Relaxed structures: NOClF4

In NOClF4 at 1 GPa, every Cl atom was replaced by Br or I. Each began in the structure of NOClF4, and the atoms and the lattice relaxed at 1 GPa within its symmetry.

NOClF4 (I4cm), at 1 GPa, relaxed in rev-vdW-DF2 (Quantum ESPRESSO):
{"group": "I4cm", "cell": {"a": 6.025, "c": 10.611}, "sites": [["Cl", "4b", 0, 0.5, 0.1719], ["F", "8c", 0.1475, 0.3525, 0.7892], ["F", "8c", 0.1589, 0.3411, 0.5458], ["N", "4a", 0, 0, 0.4987], ["O", "4a", 0, 0, 0.3954]]}

NOClF4 (I4cm), at 1 GPa, relaxed in PBEsol+D3(BJ) (SIESTA):
{"group": "I4cm", "cell": {"a": 5.9, "c": 10.457}, "sites": [["Cl", "4b", 0, 0.5, 0.1719], ["F", "8c", 0.1504, 0.3496, 0.791], ["F", "8c", 0.1618, 0.3382, 0.544], ["N", "4a", 0, 0, 0.0006], ["O", "4a", 0, 0, 0.3935]]}

NOBrF4 (I4cm), at 1 GPa, relaxed in HSE06+D3 (VASP):
{"group": "I4cm", "cell": {"a": 6.134, "c": 10.729}, "sites": [["Br", "4b", 0, 0.5, 0.1717], ["F", "8c", 0.1496, 0.3504, 0.7934], ["F", "8c", 0.1609, 0.3391, 0.5451], ["N", "4a", 0, 0, 0.4942], ["O", "4a", 0, 0, 0.3932]]}

NOBrF4 (I4cm), at 1 GPa, relaxed in rev-vdW-DF2 (Quantum ESPRESSO):
{"group": "I4cm", "cell": {"a": 6.119, "c": 10.804}, "sites": [["Br", "4b", 0, 0.5, 0.1723], ["F", "8c", 0.1551, 0.3449, 0.7957], ["F", "8c", 0.1629, 0.3371, 0.5431], ["N", "4a", 0, 0, 0.4936], ["O", "4a", 0, 0, 0.3924]]}

NOBrF4 (I4cm), at 1 GPa, relaxed in r2SCAN+D3(BJ) (VASP):
{"group": "I4cm", "cell": {"a": 6.079, "c": 10.459}, "sites": [["Br", "4b", 0, 0.5, 0.1722], ["F", "8c", 0.1528, 0.3472, 0.7979], ["F", "8c", 0.1638, 0.3362, 0.5411], ["N", "4a", 0, 0, 0.4952], ["O", "4a", 0, 0, 0.3904]]}

NOBrF4 (I4cm), at 1 GPa, relaxed in PBEsol+D3(BJ) (SIESTA):
{"group": "I4cm", "cell": {"a": 5.989, "c": 10.653}, "sites": [["Br", "4b", 0, 0.5, 0.1722], ["F", "8c", 0.1581, 0.3419, 0.7973], ["F", "8c", 0.1665, 0.3335, 0.5411], ["N", "4a", 0, 0, 0.496], ["O", "4a", 0, 0, 0.391]]}

NOIF4 (I4cm), at 1 GPa, relaxed in HSE06+D3 (VASP):
{"group": "I4cm", "cell": {"a": 6.286, "c": 11.024}, "sites": [["F", "8c", 0.1549, 0.3451, 0.8006], ["F", "8c", 0.1657, 0.3343, 0.5415], ["I", "4b", 0, 0.5, 0.1723], ["N", "4a", 0, 0, 0.4888], ["O", "4a", 0, 0, 0.3906]]}

NOIF4 (I4cm), at 1 GPa, relaxed in rev-vdW-DF2 (Quantum ESPRESSO):
{"group": "I4cm", "cell": {"a": 6.252, "c": 11.134}, "sites": [["F", "8c", 0.1599, 0.3401, 0.802], ["F", "8c", 0.168, 0.332, 0.54], ["I", "4b", 0, 0.5, 0.1729], ["N", "4a", 0, 0, 0.4887], ["O", "4a", 0, 0, 0.3904]]}

NOIF4 (I4cm), at 1 GPa, relaxed in r2SCAN+D3(BJ) (VASP):
{"group": "I4cm", "cell": {"a": 6.222, "c": 10.754}, "sites": [["F", "8c", 0.1573, 0.3427, 0.8051], ["F", "8c", 0.1686, 0.3314, 0.5376], ["I", "4b", 0, 0.5, 0.1728], ["N", "4a", 0, 0, 0.4899], ["O", "4a", 0, 0, 0.388]]}

NOIF4 (I4cm), at 1 GPa, relaxed in PBEsol+D3(BJ) (SIESTA):
{"group": "I4cm", "cell": {"a": 6.097, "c": 11.07}, "sites": [["F", "8c", 0.1648, 0.3352, 0.8034], ["F", "8c", 0.1732, 0.3268, 0.5379], ["I", "4b", 0, 0.5, 0.1726], ["N", "4a", 0, 0, 0.491], ["O", "4a", 0, 0, 0.3899]]}
